Relaxed structures: ScNi4Au

The amount of Zn in ScNi4Au was varied, by putting it in place of one Ni atom in cells of 48, 24 and 6 atoms. In each cell the atoms and the lattice relaxed.

Zn substituting for Ni in ScNi4Au (F-43m), 3.12% Zn, relaxed in r2SCAN (our DFT code):
{"group": "R3m", "cell": {"a": 9.57, "c": 23.417}, "sites": [["Au", "3a", 0, 0, 0.3756], ["Au", "3a", 0, 0, 0.875], ["Au", "9b", 0.1667, 0.3334, 0.2082], ["Au", "9b", 0.167, 0.334, 0.7084], ["Ni", "3a", 0, 0, 0.1875], ["Ni", "9b", 0.0002, 0.5001, 0.6876], ["Ni", "9b", 0.0007, 0.5003, 0.1878], ["Ni", "9b", 0.0837, 0.1673, 0.104], ["Ni", "9b", 0.0838, 0.1676, 0.6033], ["Ni", "9b", 0.1663, 0.0831, 0.2704], ["Ni", "9b", 0.167, 0.0835, 0.7723], ["Ni", "18c", 0.0836, 0.4166, 0.6041], ["Ni", "18c", 0.084, 0.4166, 0.1041], ["Sc", "3a", 0, 0, 0.4999], ["Sc", "3a", 0, 0, 0.9997], ["Sc", "9b", 0.0067, 0.5033, 0.9995], ["Sc", "9b", 0.1667, 0.3334, 0.8334], ["Zn", "3a", 0, 0, 0.6879]]}

Zn substituting for Ni in ScNi4Au (F-43m), 3.12% Zn, relaxed in PBEsol (our DFT code):
{"group": "R3m", "cell": {"a": 9.527, "c": 23.311}, "sites": [["Au", "3a", 0, 0, 0.3756], ["Au", "3a", 0, 0, 0.875], ["Au", "9b", 0.1667, 0.3335, 0.2082], ["Au", "9b", 0.1671, 0.3343, 0.7085], ["Ni", "3a", 0, 0, 0.1875], ["Ni", "9b", 0.0002, 0.5001, 0.6876], ["Ni", "9b", 0.0007, 0.5003, 0.1878], ["Ni", "9b", 0.0836, 0.1672, 0.104], ["Ni", "9b", 0.0838, 0.1675, 0.6034], ["Ni", "9b", 0.1664, 0.0832, 0.2705], ["Ni", "9b", 0.167, 0.0835, 0.7722], ["Ni", "18c", 0.0836, 0.4166, 0.6041], ["Ni", "18c", 0.0839, 0.4166, 0.1041], ["Sc", "3a", 0, 0, 0.4999], ["Sc", "3a", 0, 0, 0.9997], ["Sc", "9b", 0.0001, 0.5, 0.5001], ["Sc", "9b", 0.0064, 0.5032, 0.9995], ["Zn", "3a", 0, 0, 0.6879]]}

Zn substituting for Ni in ScNi4Au (F-43m), 3.12% Zn, relaxed in HSE06 (our DFT code):
{"group": "R3m", "cell": {"a": 9.586, "c": 23.458}, "sites": [["Au", "3a", 0, 0, 0.3758], ["Au", "3a", 0, 0, 0.8749], ["Au", "9b", 0.0001, 0.5001, 0.8748], ["Au", "9b", 0.1672, 0.3345, 0.7085], ["Ni", "3a", 0, 0, 0.1875], ["Ni", "9b", 0.0002, 0.5001, 0.6876], ["Ni", "9b", 0.0006, 0.5003, 0.1878], ["Ni", "9b", 0.0838, 0.1676, 0.1039], ["Ni", "9b", 0.0838, 0.1676, 0.6036], ["Ni", "9b", 0.1664, 0.0832, 0.2704], ["Ni", "9b", 0.1672, 0.0836, 0.7719], ["Ni", "18c", 0.0838, 0.4166, 0.604], ["Ni", "18c", 0.084, 0.4167, 0.1043], ["Sc", "3a", 0, 0, 0.5002], ["Sc", "3a", 0, 0, 0.9996], ["Sc", "9b", 0.0003, 0.5002, 0.5001], ["Sc", "9b", 0.0077, 0.5039, 0.9995], ["Zn", "3a", 0, 0, 0.6878]]}

Zn substituting for Ni in ScNi4Au (F-43m), 6.25% Zn, relaxed in r2SCAN (our DFT code):
{"group": "R3m", "cell": {"a": 9.592, "c": 11.714}, "sites": [["Au", "3a", 0, 0, 0.7509], ["Au", "9b", 0.001, 0.5005, 0.7499], ["Ni", "9b", 0.0836, 0.1671, 0.5438], ["Ni", "9b", 0.1672, 0.3344, 0.7088], ["Ni", "9b", 0.1678, 0.0839, 0.2066], ["Ni", "18c", 0.0006, 0.2499, 0.8748], ["Sc", "3a", 0, 0, 0.9993], ["Sc", "9b", 0.1699, 0.3399, 0.3327], ["Zn", "3a", 0, 0, 0.3755]]}

Zn substituting for Ni in ScNi4Au (F-43m), 6.25% Zn, relaxed in PBEsol (our DFT code):
{"group": "R3m", "cell": {"a": 9.548, "c": 11.661}, "sites": [["Au", "3a", 0, 0, 0.7509], ["Au", "9b", 0.0013, 0.5006, 0.75], ["Ni", "9b", 0.0836, 0.1671, 0.5437], ["Ni", "9b", 0.1672, 0.3344, 0.7087], ["Ni", "9b", 0.1677, 0.0839, 0.2067], ["Ni", "18c", 0.0005, 0.2499, 0.8748], ["Sc", "3a", 0, 0, 0.9993], ["Sc", "9b", 0.1699, 0.3397, 0.3327], ["Zn", "3a", 0, 0, 0.3755]]}

Zn substituting for Ni in ScNi4Au (F-43m), 6.25% Zn, relaxed in HSE06 (our DFT code):
{"group": "R3m", "cell": {"a": 9.611, "c": 11.737}, "sites": [["Au", "3a", 0, 0, 0.7514], ["Au", "9b", 0.0018, 0.5009, 0.75], ["Ni", "9b", 0.0836, 0.1672, 0.5423], ["Ni", "9b", 0.167, 0.334, 0.7088], ["Ni", "9b", 0.1679, 0.084, 0.2075], ["Ni", "18c", 0.0005, 0.2501, 0.875], ["Sc", "3a", 0, 0, 0.9998], ["Sc", "9b", 0.1706, 0.3413, 0.3325], ["Zn", "3a", 0, 0, 0.3753]]}

Zn substituting for Ni in ScNi4Au (F-43m), 25% Zn, relaxed in r2SCAN (our DFT code):
6
Lattice="-3.4032 3.4032 0.0355 -3.4387 0 3.4387 0 3.4387 3.4387" pbc="T T T"
Sc -3.378 3.378 0.061
Au -1.713 1.713 1.726
Ni -4.28 2.563 2.598
Ni -2.563 4.28 2.598
Zn -2.584 2.584 4.293
Ni -4.28 4.28 4.314

Zn substituting for Ni in ScNi4Au (F-43m), 25% Zn, relaxed in PBEsol (our DFT code):
6
Lattice="-3.3871 3.3871 0.034 -3.4211 0 3.4211 0 3.4211 3.4211" pbc="T T T"
Sc -3.363 3.363 0.059
Au -1.706 1.706 1.715
Ni -4.258 2.551 2.584
Ni -2.551 4.258 2.584
Zn -2.57 2.57 4.272
Ni -4.258 4.258 4.291

Zn substituting for Ni in ScNi4Au (F-43m), 25% Zn, relaxed in r2SCAN+rVV10 (VASP):
6
Lattice="-3.3973 3.3973 0.0337 -3.431 0 3.431 0 3.431 3.431" pbc="T T T"
Sc -3.373 3.373 0.058
Au -1.71 1.71 1.721
Ni -4.271 2.558 2.591
Ni -2.558 4.271 2.591
Zn -2.578 2.578 4.284
Ni -4.271 4.271 4.304

Zn substituting for Ni in ScNi4Au (F-43m), 25% Zn, relaxed in HSE06 (our DFT code):
6
Lattice="-3.4026 3.4026 0.0618 -3.4644 0 3.4644 0 3.4644 3.4644" pbc="T T T"
Sc -3.376 3.376 0.088
Au -1.72 1.72 1.745
Ni -4.296 2.563 2.633
Ni -2.563 4.296 2.633
Zn -2.603 2.603 4.326
Ni -4.296 4.296 4.366

Zn substituting for Ni in ScNi4Au (F-43m), 25% Zn, relaxed in LDA (SIESTA):
6
Lattice="-3.3555 3.3555 0.0188 -3.3743 0 3.3743 0 3.3743 3.3743" pbc="T T T"
Sc -3.328 3.328 0.046
Au -1.686 1.686 1.688
Ni -4.21 2.526 2.538
Ni -2.526 4.21 2.538
Zn -2.536 2.536 4.212
Ni -4.21 4.21 4.223
